Relaxed structures: Mn2CoNiGe2

Biaxial strain was applied to Mn2CoNiGe2 in the (0001) plane. Positive strain is tensile. The atoms and the rest of the lattice relaxed, so that the only stress is the imposed one.

Mn2CoNiGe2 (P-6m2), -0.5% biaxial strain in the (0001) plane, spin-polarized, relaxed in PBEsol (GPAW):
{"group": "P-6m2", "cell": {"a": 4.006, "c": 5.11}, "sites": [["Co", "1a", 0, 0, 0], ["Ge", "1b", 0, 0, 0.5], ["Ge", "1e", "2/3", "1/3", 0], ["Mn", "2h", "1/3", "2/3", 0.2484], ["Ni", "1f", "2/3", "1/3", 0.5]]}

Mn2CoNiGe2 (P-6m2), -1% biaxial strain in the (0001) plane, spin-polarized, relaxed in PBEsol (GPAW):
{"group": "P-6m2", "cell": {"a": 3.985, "c": 5.126}, "sites": [["Co", "1a", 0, 0, 0], ["Ge", "1b", 0, 0, 0.5], ["Ge", "1e", "2/3", "1/3", 0], ["Mn", "2h", "1/3", "2/3", 0.2483], ["Ni", "1f", "2/3", "1/3", 0.5]]}

Mn2CoNiGe2 (P-6m2), -1.5% biaxial strain in the (0001) plane, spin-polarized, relaxed in PBEsol (GPAW):
{"group": "P-6m2", "cell": {"a": 3.965, "c": 5.143}, "sites": [["Co", "1a", 0, 0, 0], ["Ge", "1b", 0, 0, 0.5], ["Ge", "1e", "2/3", "1/3", 0], ["Mn", "2h", "1/3", "2/3", 0.2481], ["Ni", "1f", "2/3", "1/3", 0.5]]}

Mn2CoNiGe2 (P-6m2), -1.5% biaxial strain in the (0001) plane, other dimensions held, spin-polarized, relaxed in PBEsol (GPAW):
{"group": "P-6m2", "cell": {"a": 3.965, "c": 5.094}, "sites": [["Co", "1a", 0, 0, 0], ["Ge", "1b", 0, 0, 0.5], ["Ge", "1e", "2/3", "1/3", 0], ["Mn", "2h", "1/3", "2/3", 0.2481], ["Ni", "1f", "2/3", "1/3", 0.5]]}
